Relaxed structures: Zr3VTe8

In Zr3VTe8, one Te atom in 16 (next to 1 V and 2 Zr) was replaced by As, Sb or Bi. All runs used one cell of 24 atoms, in which the atoms and the lattice relaxed.

Zr3VTe8 (R-3m), spin-polarized, relaxed in rVV10:
{"group": "R-3m", "cell": {"a": 7.874, "c": 20.88}, "sites": [["Te", "6c", 0, 0, 0.245], ["Te", "18h", 0.0122, 0.5061, 0.7518], ["V", "3a", 0, 0, 0], ["Zr", "9e", 0, 0.5, 0]]}

As substituting for Te (next to 1 V and 2 Zr) in Zr3VTe8 (R-3m), 1 in 16, spin-polarized, relaxed in rVV10:
24
Lattice="6.7883 -3.9181 0.1624 6.7883 3.9181 0.1624 4.355 0 13.9879" pbc="T T T"
V 6.755 0 0.169
Zr 10.144 -1.962 0.25
Zr 13.537 0 0.335
Zr 10.144 1.962 0.25
Te 5.619 -1.888 1.928
Te 2.173 0 1.927
Te 5.619 1.888 1.928
Te 8.892 0 2
Te 6.772 0 5.217
Te 10.117 -2.05 5.397
Te 10.117 2.05 5.397
As 13.711 0 5.732
Zr 5.645 -1.965 7.038
Zr 5.645 1.965 7.038
Zr 9.059 0 7.119
V 15.545 0 7.218
Te 4.419 0 8.793
Te 7.898 -2.049 8.898
Te 7.898 2.049 8.898
Te 11.21 0 9.037
Te 8.971 0 12.321
Te 12.239 -1.888 12.397
Te 15.677 0 12.416
Te 12.239 1.888 12.397

Sb substituting for Te (next to 1 V and 2 Zr) in Zr3VTe8 (R-3m), 1 in 16, spin-polarized, relaxed in rVV10:
24
Lattice="6.7882 -3.9301 0.1531 6.7882 3.9301 0.1531 4.3353 0 14.0215" pbc="T T T"
Zr 10.16 -1.966 0.238
V 6.766 0 0.158
Zr 10.16 1.966 0.238
Te 5.64 -1.898 1.914
Te 2.189 0 1.91
Te 5.64 1.898 1.914
Te 8.908 0 1.988
Te 6.749 0 5.264
Te 10.11 -2.033 5.405
Sb 13.702 0 5.448
Te 10.11 2.033 5.405
Zr 5.581 -1.942 7.106
Zr 9.019 0 7.148
Zr 5.581 1.942 7.106
V 15.632 0 7.292
Te 4.342 0 8.843
Te 7.861 -2.05 8.917
Te 7.861 2.05 8.917
Te 11.197 0 9.068
Te 12.233 -1.891 12.42
Te 8.959 0 12.35
Te 15.661 0 12.43
Te 12.233 1.891 12.42
Zr 17.888 0 14.32

Bi substituting for Te (next to 1 V and 2 Zr) in Zr3VTe8 (R-3m), 1 in 16, spin-polarized, relaxed in rVV10:
24
Lattice="6.7732 -3.9263 0.1329 6.7732 3.9263 0.1329 4.2831 0 14.0849" pbc="T T T"
V 6.771 0 0.135
Zr 10.158 -1.962 0.201
Zr 10.158 1.962 0.201
Te 5.654 -1.898 1.894
Te 2.214 0 1.891
Te 5.654 1.898 1.894
Te 8.915 0 1.965
Te 6.685 0 5.292
Bi 13.619 0 5.295
Te 10.039 -2.027 5.411
Te 10.039 2.027 5.411
Zr 5.511 -1.936 7.159
Zr 8.943 0 7.179
Zr 5.511 1.936 7.159
V 15.644 0 7.347
Te 7.794 -2.043 8.948
Te 4.282 0 8.903
Te 7.794 2.043 8.948
Te 11.138 0 9.092
Te 12.178 -1.887 12.449
Te 8.911 0 12.391
Te 15.597 0 12.446
Te 12.178 1.887 12.449
Zr 4.282 0 14.064
